Crystal record: Ta5CrC6 (C2/m)

This crystal was built from Ta5MoC6 (C2/m; itself made from TaC by substitution) by replacing Mo by Cr.

Method
Structure relaxed by PBEsol in the program VASP. Relaxed separately: the machine-learned potential PET-OMat-S.

Computing times, on virtual CPUs of a shared server
Method | k-points | One run
PBEsol (VASP) | 7×7×6 | 3.6 min on 6 CPUs
PET-OMat-S | n/a | under 1 s on 1 CPU
One run is the wall time to compute the 12-atom cell from scratch, at fixed geometry with those k-points, plus any analysis of its bands, orbitals and charges, which differs between methods.

The density of states is a broadened average over interpolated bands, and can be 20% or more from the value at the Fermi level itself. The formation energy's elemental references include diamond-cubic C. The spins were started parallel, and another order may lie lower.

Structure
The crystal is monoclinic (C2/m). Its primitive cell in extended XYZ format, in Å:
12
Lattice="2.6966 -4.6737 0.0002 2.6966 4.6737 0.0002 -1.7974 0 5.0724" pbc="T T T"
C 3.581 -1.535 1.25
C 0.015 1.535 3.823
C 0.933 0 1.249
C 0.015 -1.535 3.823
C 3.581 1.535 1.25
C 2.662 0 3.824
Cr 2.697 0 0
Ta 2.697 -3.117 0
Ta -0.899 0 2.536
Ta 2.697 3.117 0
Ta 1.798 1.529 2.536
Ta 1.798 -1.529 2.536

Properties
Formation energy (eV/atom): PBEsol gives −0.507, PET-OMat-S gives −0.484
Spin moment per atom (μB): PBEsol gives 0.15
Volume per atom (Å³): PBEsol gives 10.65, PET-OMat-S gives 10.94
Bulk modulus (GPa): PET-OMat-S gives 306
Density of states within 0.4 eV of E_F (states/eV per atom): PBEsol gives 0.41

It has no band gap in PBEsol, and the states at the Fermi level are mainly Ta d and Cr d.

Stability
At 0 K, PET-OMat-S finds it unstable, with imaginary vibration at the zone centre (down to 84i cm⁻¹).